Ag3AuSe6 (P-1)

This crystal was built from Ag2O3 (Fdd2) by replacing 25% of the Ag by Au in an ordered pattern, then replacing O by Se.

The geometry is from PBEsol (VASP, 520 eV cutoff) under symmetry constraints.

Computing times, on virtual CPUs of a shared Intel Xeon server
Method | k-points | One run
PBEsol (VASP) | 8×5×4 | 4.5 min on 2 CPUs
HSE06 (VASP) | 4×3×2 | 7.7 min on 16 CPUs
HSE12 (VASP) | 4×3×2 | 7.7 min on 16 CPUs
One run is the wall time to compute the 10-atom cell from scratch, at fixed geometry with those k-points, plus any analysis of its bands, orbitals and charges, which differs between methods.

An atom moved by 0.8 Å as the cell relaxed, so its bonds may not be those that it was built with. The cell's proportions changed by 45% as it relaxed. The density of states is a broadened average over interpolated bands, and can be 20% or more from the value at the Fermi level itself.

The crystal is triclinic (P-1). Its primitive cell in POSCAR format:
Ag3AuSe6
1.0
-0.056 0.6465 3.9293
-6.6566 -0.0705 -1.9843
0.2462 -8.8217 -3.0376
Se Au Ag
6 1 3
Direct
0.7397 0.9871 0.9775
0.6316 0.5286 0.5111
0.5771 0.0335 0.3424
0.29 0.9714 0.6889
0.3446 0.4665 0.8576
0.182 0.5129 0.2225
0.9608 0.25 0.6
0.9211 0.7794 0.3107
0.4608 0.25 0.1
0.0006 0.7206 0.8893

Property | PBEsol
Formation energy (eV/atom) | 0.009
Volume per atom (Å³) | 21.84
Density of states at E_F (states/eV per atom) | 0.47

It has no band gap in PBEsol, and the states at the Fermi level are mainly Se p and Ag d. Local-orbital vdW-DF2 in the program SIESTA has no result, as it relaxes the crystal to another structure. r2SCAN in the program VASP has no result, as it relaxes the crystal to another structure.

At 0 K, PBEsol finds almost no stiffness against one strain.